Computed properties of AgCuHgGeTe4 (C2)

This crystal was modelled from AgCuHgGeTe4 (I-4) by rearranging the Cu and Ge atoms into a pattern of space group C2.

How was it computed?
We optimised the atoms and lattice with plane-wave PBEsol in VASP, keeping the symmetry. We then ran the hybrid HSE06 (VASP) on the result. For comparison we relaxed it with the machine-learned potential PET-OMat-S.

Computing times, on virtual CPUs of a shared Intel Xeon server
Method | k-points | One run
PBEsol (VASP) | 4×4×4 | not given
r2SCAN (GPAW) | 4×4×4 | 21 min on 8 CPUs
HSE06 (VASP) | 4×4×4 | not given
PET-OMat-S | n/a | under 1 s on 1 CPU
One run is the wall time to compute the 24-atom cell from scratch, at fixed geometry with those k-points, plus any analysis of its bands, orbitals and charges, which differs between methods. HSE06 (VASP) takes its exact exchange from every second k-point along each axis.

HSE06 tends to make a metal's bands too wide and its moments too large, so a GGA is often nearer to measurement. The density of states is a broadened average over interpolated bands, and can be 20% or more from the value at the Fermi level itself.

Where are the atoms?
data_AgCuHgGeTe4
_symmetry_space_group_name_H-M 'C2'
_symmetry_Int_Tables_number 5
_cell_length_a 8.771
_cell_length_b 12.302
_cell_length_c 13.975
_cell_angle_alpha 90
_cell_angle_beta 107.76
_cell_angle_gamma 90
loop_
_atom_site_label
_atom_site_fract_x
_atom_site_fract_y
_atom_site_fract_z
Cu1 0 0.5053 0
Ge1 0.1563 0 0.322
Cu2 0.3213 0.2544 0.162
Ge2 0 0.2374 0.5
Ag1 0 0.0087 0
Ag2 0.1501 0.4893 0.3342
Te1 0.2741 0.1231 0.0182
Te2 0.396 0.1275 0.3128
Te3 0.0983 0.1188 0.6805
Te4 0.0607 0.8711 0.1643
Te5 0.1004 0.3879 0.1548
Te6 0.2514 0.3769 0.5106
Hg1 0.3379 0.7627 0.1424
Hg2 0 0.7253 0.5

What does the calculation predict?
Property | PBEsol | HSE06 | PET-OMat-S
Formation energy (eV/atom) | −0.014 | n/a | −0.069
Volume per atom (Å³) | 29.92 | n/a | 31.80
Density of states within 0.4 eV of E_F (states/eV per atom) | 0.37 | 0.24 | n/a

It has no band gap in PBEsol. It has none in HSE06 either.

What is known of its stability?
At 0 K, PET-OMat-S finds it unstable against strain. In PBEsol another ordering, of space group C2, lies 60 meV/atom lower.